Fe2Co2PdNi (P4/mmm)

Fe2Co2PdNi was derived from Fe2Co2PtNi (P4/mmm; itself made from CoFe by substitution) by replacing Pt by Pd.

How was it computed?
Quantum ESPRESSO relaxed the cell in PBE, with GBRV 1.5 ultrasoft PBE pseudopotentials, cutoffs of 45 Ry for the orbitals and 360 Ry for the density, and Gaussian smearing of 0.1 eV. That geometry also served for AM05 (VASP). A copy was also relaxed with the machine-learned potential MACE-MPA-0.

Computing times, on virtual CPUs of a shared server
Method | k-points | One run
PBE (Quantum ESPRESSO) | 12×12×4 | 2.7 min on 8 CPUs
AM05 (VASP) | 12×12×4 | not given
TPSS (VASP) | 12×12×4 | not given
MACE-MPA-0 | n/a | under 1 s on 1 CPU
One run is the wall time to compute the 6-atom cell from scratch, at fixed geometry with those k-points, plus any analysis of its bands, orbitals and charges, which differs between methods.

The density of states is a broadened average over interpolated bands, and can be 20% or more from the value at the Fermi level itself. The spins were started parallel, and another order may lie lower.

Where are the atoms?
Tetragonal, P4/mmm (No. 123), with a = 2.879 Å, c = 8.817 Å
Fe 2g (0, 0, 0.338)
Co 2h (1/2, 1/2, 0.195)
Ni 1d (1/2, 1/2, 1/2)
Pd 1a (0, 0, 0)

What is known of its stability?
At 0 K, MACE-MPA-0 finds no imaginary vibration in a supercell of 24 atoms.

What does the calculation predict?
Formation energy (eV/atom): PBE gives 0.019, MACE-MPA-0 gives 0.036
Spin moment per atom (μB): PBE gives 1.69, AM05 gives 1.67
Volume per atom (Å³): PBE gives 12.18, MACE-MPA-0 gives 12.24
Bulk modulus (GPa): MACE-MPA-0 gives 168
Density of states at E_F (states/eV per atom): PBE gives 0.89, AM05 gives 0.98

It has no band gap in PBE, and the states at the Fermi level are mainly Co d, Fe d and Ni d. Local-orbital PBE in the program CP2K has no result, as it failed a test of convergence.